Crystal record: Ti2Nb2C3N (I4/mmm)

Ti2Nb2C3N was modelled from TiNbN2 (P4/mmm; itself made from NbN by substitution) by replacing 75% of the N by C in an ordered pattern.

LDA: plane-wave DFT (VASP), gave the structure
PET-OMat-S: machine-learned potential, relaxed for itself

Computing times, on virtual CPUs of a shared server
Method | k-points | One run
LDA (VASP) | 9×9×9 | 2.6 min on 1 CPU
MS2 (VASP) | 9×9×9 | 8.4 min on 2 CPUs
PET-OMat-S | n/a | under 1 s on 1 CPU
One run is the wall time to compute the 8-atom cell from scratch, at fixed geometry with those k-points, plus any analysis of its bands, orbitals and charges, which differs between methods.

The density of states is a broadened average over interpolated bands, and can be 20% or more from the value at the Fermi level itself. The formation energy's elemental references include diamond-cubic C.

The crystal is tetragonal (I4/mmm). Its primitive cell in extended XYZ format, in Å:
8
Lattice="-3.0675 3.0675 0 -3.0675 -3.0675 0 3.0675 0 4.3404" pbc="T T T"
C 0 0 0
C -3.067 0 0
C -1.534 -1.534 2.17
N -1.534 1.534 2.17
Ti 0 0 2.17
Ti -3.067 0 2.17
Nb -1.534 -1.534 0.049
Nb -1.534 -1.534 4.291

At 0 K, PET-OMat-S finds no imaginary vibration in a supercell of 64 atoms. Its LDA energy of mixing from TiNbN2 and TiNbC2 in the P4/mmm structure is −34 meV/atom.

Method | Formation energy (eV/atom) | Volume per atom (Å³) | Bulk modulus (GPa) | Density of states within 0.4 eV of E_F (states/eV per atom)
LDA | −1.095 | 10.21 | n/a | 0.33
PET-OMat-S | −0.916 | 10.77 | 276 | n/a

It has no band gap in LDA, and the states at the Fermi level are mainly Ti d and Nb d.